Relaxed structures: Cd3Se2Te

In Cd3Se2Te, every Cd atom was replaced by Zn or Hg. Each began in the structure of Cd3Se2Te, and the atoms and the lattice relaxed within its symmetry.

Cd3Se2Te (P3m1), relaxed in r2SCAN (our DFT code):
{"group": "P3m1", "cell": {"a": 4.438, "c": 10.869}, "sites": [["Cd", "1a", 0, 0, 0.0136], ["Cd", "1b", "1/3", "2/3", 0.6521], ["Cd", "1c", "2/3", "1/3", 0.3339], ["Se", "1b", "1/3", "2/3", 0.4084], ["Se", "1c", "2/3", "1/3", 0.089], ["Te", "1a", 0, 0, 0.7529]]}

Cd3Se2Te (P3m1), relaxed in r2SCAN+SOC (our DFT code):
{"group": "P3m1", "cell": {"a": 4.437, "c": 10.868}, "sites": [["Cd", "1a", 0, 0, 0.0137], ["Cd", "1b", "1/3", "2/3", 0.6521], ["Cd", "1c", "2/3", "1/3", 0.3338], ["Se", "1b", "1/3", "2/3", 0.4084], ["Se", "1c", "2/3", "1/3", 0.0891], ["Te", "1a", 0, 0, 0.753]]}

Cd3Se2Te (P3m1), relaxed in MS-B86bl (VASP):
{"group": "P3m1", "cell": {"a": 4.465, "c": 10.932}, "sites": [["Cd", "1a", 0, 0, 0.012], ["Cd", "1b", "1/3", "2/3", 0.6537], ["Cd", "1c", "2/3", "1/3", 0.3339], ["Se", "1b", "1/3", "2/3", 0.4096], ["Se", "1c", "2/3", "1/3", 0.0887], ["Te", "1a", 0, 0, 0.7522]]}

Zn3Se2Te (P3m1), relaxed in r2SCAN (our DFT code):
{"group": "P3m1", "cell": {"a": 4.117, "c": 10.073}, "sites": [["Se", "1b", "1/3", "2/3", 0.4092], ["Se", "1c", "2/3", "1/3", 0.0897], ["Te", "1a", 0, 0, 0.7517], ["Zn", "1a", 0, 0, 0.0137], ["Zn", "1b", "1/3", "2/3", 0.6519], ["Zn", "1c", "2/3", "1/3", 0.3338]]}

Zn3Se2Te (P3m1), relaxed in r2SCAN+SOC (our DFT code):
{"group": "P3m1", "cell": {"a": 4.117, "c": 10.074}, "sites": [["Se", "1b", "1/3", "2/3", 0.4092], ["Se", "1c", "2/3", "1/3", 0.0898], ["Te", "1a", 0, 0, 0.7517], ["Zn", "1a", 0, 0, 0.0138], ["Zn", "1b", "1/3", "2/3", 0.6518], ["Zn", "1c", "2/3", "1/3", 0.3338]]}

Zn3Se2Te (P3m1), relaxed in MS-B86bl (VASP):
{"group": "P3m1", "cell": {"a": 4.143, "c": 10.131}, "sites": [["Se", "1b", "1/3", "2/3", 0.4085], ["Se", "1c", "2/3", "1/3", 0.0899], ["Te", "1a", 0, 0, 0.7507], ["Zn", "1a", 0, 0, 0.0143], ["Zn", "1b", "1/3", "2/3", 0.6511], ["Zn", "1c", "2/3", "1/3", 0.3356]]}

Hg3Se2Te (P3m1), relaxed in r2SCAN (our DFT code):
{"group": "P3m1", "cell": {"a": 4.467, "c": 10.935}, "sites": [["Hg", "1a", 0, 0, 0.0117], ["Hg", "1b", "1/3", "2/3", 0.6531], ["Hg", "1c", "2/3", "1/3", 0.3343], ["Se", "1b", "1/3", "2/3", 0.4097], ["Se", "1c", "2/3", "1/3", 0.0889], ["Te", "1a", 0, 0, 0.7523]]}

Hg3Se2Te (P3m1), relaxed in PBEsol (VASP):
{"group": "P3m1", "cell": {"a": 4.436, "c": 10.861}, "sites": [["Hg", "1a", 0, 0, 0.0114], ["Hg", "1b", "1/3", "2/3", 0.6534], ["Hg", "1c", "2/3", "1/3", 0.3343], ["Se", "1b", "1/3", "2/3", 0.4099], ["Se", "1c", "2/3", "1/3", 0.0886], ["Te", "1a", 0, 0, 0.7524]]}

Hg3Se2Te (P3m1), relaxed in r2SCAN+SOC (our DFT code):
{"group": "P3m1", "cell": {"a": 4.45, "c": 10.9}, "sites": [["Hg", "1a", 0, 0, 0.0118], ["Hg", "1b", "1/3", "2/3", 0.6529], ["Hg", "1c", "2/3", "1/3", 0.3343], ["Se", "1b", "1/3", "2/3", 0.4097], ["Se", "1c", "2/3", "1/3", 0.0889], ["Te", "1a", 0, 0, 0.7523]]}

Hg3Se2Te (P3m1), relaxed in MS-B86bl (VASP):
{"group": "P3m1", "cell": {"a": 4.482, "c": 10.96}, "sites": [["Hg", "1a", 0, 0, 0.0093], ["Hg", "1b", "1/3", "2/3", 0.6554], ["Hg", "1c", "2/3", "1/3", 0.3341], ["Se", "1b", "1/3", "2/3", 0.4113], ["Se", "1c", "2/3", "1/3", 0.0884], ["Te", "1a", 0, 0, 0.7514]]}

Hg3Se2Te (P3m1), held on the lattice of Cd3Se2Te, relaxed in r2SCAN (our DFT code):
{"group": "P3m1", "cell": {"a": 4.438, "c": 10.869}, "sites": [["Hg", "1a", 0, 0, 0.0119], ["Hg", "1b", "1/3", "2/3", 0.6528], ["Hg", "1c", "2/3", "1/3", 0.3344], ["Se", "1b", "1/3", "2/3", 0.4094], ["Se", "1c", "2/3", "1/3", 0.0889], ["Te", "1a", 0, 0, 0.7526]]}

Hg3Se2Te (P3m1), held on the lattice of Cd3Se2Te, relaxed in PBEsol (VASP):
{"group": "P3m1", "cell": {"a": 4.402, "c": 10.781}, "sites": [["Hg", "1a", 0, 0, 0.0117], ["Hg", "1b", "1/3", "2/3", 0.6531], ["Hg", "1c", "2/3", "1/3", 0.3344], ["Se", "1b", "1/3", "2/3", 0.4095], ["Se", "1c", "2/3", "1/3", 0.0885], ["Te", "1a", 0, 0, 0.7527]]}

Hg3Se2Te (P3m1), held on the lattice of Cd3Se2Te, relaxed in r2SCAN+SOC (our DFT code):
{"group": "P3m1", "cell": {"a": 4.437, "c": 10.868}, "sites": [["Hg", "1a", 0, 0, 0.0119], ["Hg", "1b", "1/3", "2/3", 0.6528], ["Hg", "1c", "2/3", "1/3", 0.3343], ["Se", "1b", "1/3", "2/3", 0.4096], ["Se", "1c", "2/3", "1/3", 0.0889], ["Te", "1a", 0, 0, 0.7525]]}

Hg3Se2Te (P3m1), held on the lattice of Cd3Se2Te, relaxed in MS-B86bl (VASP):
{"group": "P3m1", "cell": {"a": 4.465, "c": 10.932}, "sites": [["Hg", "1a", 0, 0, 0.0094], ["Hg", "1b", "1/3", "2/3", 0.6552], ["Hg", "1c", "2/3", "1/3", 0.3342], ["Se", "1b", "1/3", "2/3", 0.4112], ["Se", "1c", "2/3", "1/3", 0.0885], ["Te", "1a", 0, 0, 0.7516]]}
